Relaxed structures: CuGaTe2

A uniaxial stress strained CuGaTe2 along [001]. Positive strain is tensile. The atoms and the rest of the lattice relaxed, so that the only stress is the imposed one.

CuGaTe2 (I-42d), relaxed in optB88-vdW (CP2K):
{"group": "I-42d", "cell": {"a": 6.144, "c": 12.271}, "sites": [["Cu", "4a", 0, 0, 0], ["Ga", "4b", 0, 0, 0.5], ["Te", "8d", 0.2376, 0.75, 0.125]]}

CuGaTe2 (I-42d), -0.75% uniaxial strain along [001], relaxed in HSE06 (our DFT code):
{"group": "I-42d", "cell": {"a": 6.079, "c": 11.941}, "sites": [["Cu", "4a", 0, 0, 0], ["Ga", "4b", 0, 0, 0.5], ["Te", "8d", 0.2435, 0.75, 0.125]]}

CuGaTe2 (I-42d), -0.75% uniaxial strain along [001], relaxed in PBEsol (our DFT code):
{"group": "I-42d", "cell": {"a": 6.0, "c": 11.865}, "sites": [["Cu", "4a", 0, 0, 0], ["Ga", "4b", 0, 0, 0.5], ["Te", "8d", 0.2355, 0.75, 0.125]]}

CuGaTe2 (I-42d), -0.75% uniaxial strain along [001], relaxed in r2SCAN (our DFT code):
{"group": "I-42d", "cell": {"a": 6.047, "c": 11.929}, "sites": [["Cu", "4a", 0, 0, 0], ["Ga", "4b", 0, 0, 0.5], ["Te", "8d", 0.2389, 0.75, 0.125]]}

CuGaTe2 (I-42d), -0.75% uniaxial strain along [001], relaxed in optB88-vdW (CP2K):
{"group": "I-42d", "cell": {"a": 6.16, "c": 12.182}, "sites": [["Cu", "4a", 0, 0, 0], ["Ga", "4b", 0, 0, 0.5], ["Te", "8d", 0.2378, 0.75, 0.125]]}

CuGaTe2 (I-42d), +0.75% uniaxial strain along [001], relaxed in HSE06 (our DFT code):
{"group": "I-42d", "cell": {"a": 6.047, "c": 12.122}, "sites": [["Cu", "4a", 0, 0, 0], ["Ga", "4b", 0, 0, 0.5], ["Te", "8d", 0.2432, 0.75, 0.125]]}

CuGaTe2 (I-42d), +0.75% uniaxial strain along [001], relaxed in PBEsol (our DFT code):
{"group": "I-42d", "cell": {"a": 5.968, "c": 12.044}, "sites": [["Cu", "4a", 0, 0, 0], ["Ga", "4b", 0, 0, 0.5], ["Te", "8d", 0.2352, 0.75, 0.125]]}

CuGaTe2 (I-42d), +0.75% uniaxial strain along [001], relaxed in r2SCAN (our DFT code):
{"group": "I-42d", "cell": {"a": 6.016, "c": 12.109}, "sites": [["Cu", "4a", 0, 0, 0], ["Ga", "4b", 0, 0, 0.5], ["Te", "8d", 0.2386, 0.75, 0.125]]}

CuGaTe2 (I-42d), +0.75% uniaxial strain along [001], relaxed in optB88-vdW (CP2K):
{"group": "I-42d", "cell": {"a": 6.128, "c": 12.366}, "sites": [["Cu", "4a", 0, 0, 0], ["Ga", "4b", 0, 0, 0.5], ["Te", "8d", 0.2374, 0.75, 0.125]]}

CuGaTe2 (I-42d), +1.5% uniaxial strain along [001], relaxed in HSE06 (our DFT code):
{"group": "I-42d", "cell": {"a": 6.032, "c": 12.212}, "sites": [["Cu", "4a", 0, 0, 0], ["Ga", "4b", 0, 0, 0.5], ["Te", "8d", 0.243, 0.75, 0.125]]}

CuGaTe2 (I-42d), +1.5% uniaxial strain along [001], relaxed in PBEsol (our DFT code):
{"group": "I-42d", "cell": {"a": 5.953, "c": 12.134}, "sites": [["Cu", "4a", 0, 0, 0], ["Ga", "4b", 0, 0, 0.5], ["Te", "8d", 0.235, 0.75, 0.125]]}

CuGaTe2 (I-42d), +1.5% uniaxial strain along [001], relaxed in r2SCAN (our DFT code):
{"group": "I-42d", "cell": {"a": 6.001, "c": 12.199}, "sites": [["Cu", "4a", 0, 0, 0], ["Ga", "4b", 0, 0, 0.5], ["Te", "8d", 0.2384, 0.75, 0.125]]}

CuGaTe2 (I-42d), +1.5% uniaxial strain along [001], relaxed in optB88-vdW (CP2K):
{"group": "I-42d", "cell": {"a": 6.113, "c": 12.458}, "sites": [["Cu", "4a", 0, 0, 0], ["Ga", "4b", 0, 0, 0.5], ["Te", "8d", 0.2371, 0.75, 0.125]]}

CuGaTe2 (I-42d), +1.5% uniaxial strain along [001], other dimensions held, relaxed in HSE06 (our DFT code):
{"group": "I-42d", "cell": {"a": 6.064, "c": 12.212}, "sites": [["Cu", "4a", 0, 0, 0], ["Ga", "4b", 0, 0, 0.5], ["Te", "8d", 0.2435, 0.75, 0.125]]}

CuGaTe2 (I-42d), +1.5% uniaxial strain along [001], other dimensions held, relaxed in PBEsol (our DFT code):
{"group": "I-42d", "cell": {"a": 5.984, "c": 12.134}, "sites": [["Cu", "4a", 0, 0, 0], ["Ga", "4b", 0, 0, 0.5], ["Te", "8d", 0.2351, 0.75, 0.125]]}

CuGaTe2 (I-42d), +1.5% uniaxial strain along [001], other dimensions held, relaxed in r2SCAN (our DFT code):
{"group": "I-42d", "cell": {"a": 6.032, "c": 12.199}, "sites": [["Cu", "4a", 0, 0, 0], ["Ga", "4b", 0, 0, 0.5], ["Te", "8d", 0.2387, 0.75, 0.125]]}
